Relaxed structures: PdF3

Biaxial strain was applied to PdF3 in the (10-10) plane. Positive strain is tensile. The atoms and the rest of the lattice relaxed, so that the only stress is the imposed one.

PdF3 (R-3c), relaxed in PBEsol (VASP):
{"group": "R-3c", "cell": {"a": 5.082, "c": 14.076}, "sites": [["F", "18e", 0, 0.3623, 0.25], ["Pd", "6b", 0, 0, 0]]}

PdF3 (R-3c), +1.2% biaxial strain in the (10-10) plane, relaxed in r2SCAN (VASP):
{"group": "C2/c", "cell": {"a": 8.614, "b": 5.103, "c": 5.57, "beta": 120.52}, "sites": [["F", "4e", 0, 0.1105, 0.25], ["F", "8f", 0.1798, 0.4325, 0.7505], ["Pd", "4d", 0.25, 0.25, 0.5]]}

PdF3 (R-3c), +1.2% biaxial strain in the (10-10) plane, relaxed in PBEsol (VASP):
{"group": "C2/c", "cell": {"a": 8.684, "b": 5.148, "c": 5.535, "beta": 120.98}, "sites": [["F", "4e", 0, 0.1152, 0.25], ["F", "8f", 0.1822, 0.4348, 0.7509], ["Pd", "4d", 0.25, 0.25, 0.5]]}

PdF3 (R-3c), +2.4% biaxial strain in the (10-10) plane, relaxed in r2SCAN (VASP):
{"group": "C2/c", "cell": {"a": 8.511, "b": 5.164, "c": 5.582, "beta": 119.57}, "sites": [["F", "4e", 0, 0.1137, 0.25], ["F", "8f", 0.1808, 0.4365, 0.7505], ["Pd", "4d", 0.25, 0.25, 0.5]]}

PdF3 (R-3c), +2.4% biaxial strain in the (10-10) plane, relaxed in PBEsol (VASP):
{"group": "C2/c", "cell": {"a": 8.572, "b": 5.209, "c": 5.542, "beta": 119.95}, "sites": [["F", "4e", 0, 0.1182, 0.25], ["F", "8f", 0.1831, 0.4383, 0.7512], ["Pd", "4d", 0.25, 0.25, 0.5]]}

PdF3 (R-3c), +3.6% biaxial strain in the (10-10) plane, relaxed in r2SCAN (VASP) (doubtful):
{"group": "C2/c", "cell": {"a": 8.417, "b": 5.224, "c": 5.597, "beta": 118.66}, "sites": [["F", "4e", 0, 0.1171, 0.25], ["F", "8f", 0.1818, 0.4409, 0.75], ["Pd", "4d", 0.25, 0.25, 0.5]]}

PdF3 (R-3c), +3.6% biaxial strain in the (10-10) plane, relaxed in PBEsol (VASP):
{"group": "C2/c", "cell": {"a": 8.475, "b": 5.27, "c": 5.552, "beta": 118.98}, "sites": [["F", "4e", 0, 0.1218, 0.25], ["F", "8f", 0.1842, 0.4426, 0.7511], ["Pd", "4d", 0.25, 0.25, 0.5]]}

PdF3 (R-3c), +3.6% biaxial strain in the (10-10) plane, other dimensions held, relaxed in r2SCAN (VASP):
{"group": "C2/c", "cell": {"a": 8.734, "b": 5.224, "c": 5.71, "beta": 120.65}, "sites": [["F", "4e", 0, 0.1255, 0.25], ["F", "8f", 0.1889, 0.4464, 0.7468], ["Pd", "4d", 0.25, 0.25, 0.5]]}

PdF3 (R-3c), +3.6% biaxial strain in the (10-10) plane, other dimensions held, relaxed in PBEsol (VASP):
{"group": "C2/c", "cell": {"a": 8.81, "b": 5.27, "c": 5.677, "beta": 121.15}, "sites": [["F", "4e", 0, 0.1303, 0.25], ["F", "8f", 0.1915, 0.4484, 0.7471], ["Pd", "4d", 0.25, 0.25, 0.5]]}
